Crystal record: Mn3FeRu2Ni2 (I4mm)

This crystal was modelled from Mn2RuNi (P4/mmm; itself made from FeRh by substitution) by replacing 25% of the Mn by Fe in an ordered pattern.

How was it computed?
We optimised the atoms and lattice with plane-wave PBE in Quantum ESPRESSO, keeping the symmetry. For comparison we relaxed it with the machine-learned potential PET-OMat-S and AM05 (VASP).

Computing times, on virtual CPUs of a shared server
Method | k-points | One run
PBE (Quantum ESPRESSO) | 9×9×9 | 3.5 min on 16 CPUs
AM05 (VASP) | 9×9×9 | not given
PET-OMat-S | n/a | under 1 s on 1 CPU
One run is the wall time to compute the 8-atom cell from scratch, at fixed geometry with those k-points, plus any analysis of its bands, orbitals and charges, which differs between methods.

The formation energy's elemental references include antiferromagnetic fcc Mn. The spins were started parallel, and another order may lie lower.

Where are the atoms?
The crystal is tetragonal (I4mm). Its primitive cell in POSCAR format:
Mn3FeRu2Ni2
1.0
-2.9636 2.9636 0
-2.9636 -2.9636 0
2.9636 0 5.8155
Fe Mn Ni Ru
1 3 2 2
Direct
0.3693 0.3693 0.7387
0.8705 0.8705 0.7411
0.1291 0.1291 0.2583
0.6288 0.6288 0.2576
0.2515 0.7515 0.503
0.7515 0.2515 0.503
0.9996 0.4996 0.9992
0.4996 0.9996 0.9992

What does the calculation predict?
Property | Method and value
Formation energy (eV/atom) | PBE gives 0.048, PET-OMat-S gives 0.039, AM05 gives 0.134
Spin moment per atom (μB) | PBE gives 1.84, AM05 gives 1.70
Volume per atom (Å³) | PBE gives 12.77, PET-OMat-S gives 12.72, AM05 gives 12.02
Bulk modulus (GPa) | PET-OMat-S gives 143

It has no band gap in PBE, and the states at the Fermi level are mainly Mn d, Ru d and Ni d.

What is known of its stability?
At 0 K, PET-OMat-S finds no imaginary vibration in a supercell of 64 atoms. In PBE it is unstable against its elements.